Relaxed structures: TaS2

Sheets with different numbers of (0001) layers were taken from layered TaS2, stacked as in the bulk. Each sheet stands free in vacuum, and its atoms and in-plane lattice relaxed.

A sheet of TaS2 (R3m), 3 layers, relaxed in PBE+D3(BJ):
9
Lattice="3.3155 0 0 -1.6577 2.8713 0 0 0 27.7537" pbc="T T F"
S 0 1.914 6.474
Ta 0 0 8.035
S 0 1.914 9.598
S 0 0 12.356
Ta 1.658 0.957 13.905
S 0 1.914 15.453
S 0 0 18.154
Ta 1.658 0.957 19.713
S 0 0 21.277
